CdSn3SeSTe2 (P3m1)

CdSn3SeSTe2 was derived from CdZn3Se2Te2 (P3m1; itself made from ZnTe by substitution) by making a 1 + 1 superlattice of Se and S (0001) planes (on the ordered crystal's own axes), then replacing Zn by Sn.

LDA: plane-wave DFT (GPAW), gave the structure
PET-OMat-S: machine-learned potential, relaxed for itself

Computing times, on virtual CPUs of a shared server
Method | k-points | One run
LDA (GPAW) | 10×10×3 | 3.5 min on 2 CPUs
r2SCAN (VASP) | 10×10×3 | not given
PET-OMat-S | n/a | under 1 s on 1 CPU
One run is the wall time to compute the 8-atom cell from scratch, at fixed geometry with those k-points, plus any analysis of its bands, orbitals and charges, which differs between methods.

The cell's proportions changed by 32% as it relaxed. A machine-learned potential finds that this structure, once disturbed, distorts and gains at least 84 meV per atom. The density of states is a broadened average over interpolated bands, and can be 20% or more from the value at the Fermi level itself. The formation energy's elemental references include the S8 molecule.

{"space_group": "P3m1 (No. 156)", "abc_angstrom": [4.925, 4.925, 12.515], "angles": [90, 90, 120], "sites": [["Sn", "1c", 0.6667, 0.3333, 0.9685], ["Sn", "1c", 0.6667, 0.3333, 0.4628], ["Sn", "1a", 0, 0, 0.736], ["S", "1a", 0, 0, 0.4596], ["Se", "1a", 0, 0, 0.9579], ["Cd", "1a", 0, 0, 0.2566], ["Te", "1c", 0.6667, 0.3333, 0.207], ["Te", "1c", 0.6667, 0.3333, 0.7016]]}

At 0 K, PET-OMat-S finds almost no stiffness against one strain.

Method | Formation energy (eV/atom) | Volume per atom (Å³) | Density of states at E_F (states/eV per atom)
LDA | −0.192 | 32.86 | 0.12
PET-OMat-S | −0.266 | 36.22 | n/a

It has no band gap in LDA.